Crystal record: Pd4Au3Ag2In3 (P-3m1)

The starting structure is that of Pd2AuIn (Fm-3m), with 1/3 of the Pd replaced by Ag in one ordered arrangement.

Method
VASP relaxed the cell in r2SCAN, with PBE PAW potentials (Pd, Ag, In_d, Au), a 450 eV cutoff, Gaussian smearing of 0.1 eV. A copy was also relaxed with PBEsol (VASP) and the machine-learned potential PET-OMat-S.

Computing times, on virtual CPUs of a shared Intel Xeon server
Method | k-points | One run
r2SCAN (VASP) | 8×8×3 | not given
r2SCAN (GPAW) | 8×8×3 | 25 min on 8 CPUs
PBEsol (VASP) | 8×8×3 | not given
SCAN (VASP) | 8×8×3 | not given
PET-OMat-S | n/a | under 1 s on 1 CPU
One run is the wall time to compute the 12-atom cell from scratch, at fixed geometry with those k-points, plus any analysis of its bands, orbitals and charges, which differs between methods.

A machine-learned potential finds that this structure, once disturbed, distorts and gains at least 22 meV per atom. The density of states is a broadened average over interpolated bands, and can be 20% or more from the value at the Fermi level itself.

Structure
The crystal is trigonal (P-3m1). Its primitive cell in extended XYZ format, in Å:
12
Lattice="4.598 0 0 -2.299 3.982 0 0 0 11.3406" pbc="T T T"
Pd 0 0 8.498
Pd 0 2.655 6.536
Pd 2.299 1.327 4.805
Pd 0 0 2.843
Ag 0 2.655 0.908
Ag 2.299 1.327 10.433
In 0 2.655 9.274
In 0 0 5.67
In 2.299 1.327 2.066
Au 2.299 1.327 7.576
Au 0 2.655 3.764
Au 0 0 0

Properties
Method | Formation energy (eV/atom) | Volume per atom (Å³) | Density of states within 0.4 eV of E_F (states/eV per atom)
r2SCAN | −0.322 | 17.30 | 0.32
PBEsol | −0.306 | 16.81 | 0.33
PET-OMat-S | −0.296 | 17.77 | n/a

It has no band gap in r2SCAN.

Stability
At 0 K, PET-OMat-S finds almost no stiffness against one strain.